CsK3S2 (I-42d)

CsK3S2 was built from CsRb3S2 (P-4m2) by replacing Rb by K, then rearranging the K and Cs atoms into a pattern of space group I-4.

VASP relaxed the cell in HSE06, with PBE PAW potentials (S, K_sv, Cs_sv), a 450 eV cutoff, Gaussian smearing of 0.02 eV, 25% exact exchange screened at 0.2 1/Å, and energies, forces and stresses corrected to twice the k-points along each axis by r2SCAN's change. A copy was also relaxed with r2SCAN (VASP) and the machine-learned potential MACE-MPA-0.

Computing times, on virtual CPUs of a shared Intel Xeon server
Method | k-points | One run
HSE06 (VASP) | 2×2×2 | 10 min on 4 CPUs
r2SCAN (VASP) | 4×4×4 | 4.4 min on 2 CPUs
PBE0 (VASP) | 2×2×2 | 1.7 min on 6 CPUs
MACE-MPA-0 | n/a | under 1 s on 1 CPU
One run is the wall time to compute the 12-atom cell from scratch, at fixed geometry with those k-points, plus any analysis of its bands, orbitals and charges, which differs between methods. Semilocal runs correct the energies, forces and stresses of HSE06 (VASP) for a coarse k-mesh, and a single run's time leaves them out.

The formation energy's elemental references include the S8 molecule. The HSE06 k-mesh is coarse, which can put its gap about 0.05 eV off.

Method | Band gap (eV) | Formation energy (eV/atom) | Volume per atom (Å³) | Bulk modulus (GPa)
HSE06 | 3.03 | −1.098 | 37.18 | n/a
r2SCAN | 2.49 | −1.230 | 36.93 | n/a
MACE-MPA-0 | n/a | −1.031 | 38.04 | 16

In HSE06 the gap is direct in this ordered cell; the valence edge is mainly S p; the conduction edge is mainly S s and K s.

At 0 K, MACE-MPA-0 finds no imaginary vibration in a supercell of 48 atoms. In HSE06 another ordering, of space group Ibam, lies 6 meV/atom lower.

The crystal is tetragonal (I-42d). Its primitive cell in POSCAR format:
CsK3S2
1.0
-5.4078 5.4078 0
-5.4078 -5.4078 0
5.4078 0 7.6292
S K Cs
4 6 2
Direct
0.3552 0.875 0.25
0.8948 0.375 0.25
0.125 0.1052 0.75
0.625 0.6448 0.75
0.001 0.501 0.002
0.499 0.999 0.998
0.25 0.75 0.5
0.249 0.249 0.498
0.751 0.751 0.502
0 0 0
0.75 0.25 0.5
0.5 0.5 0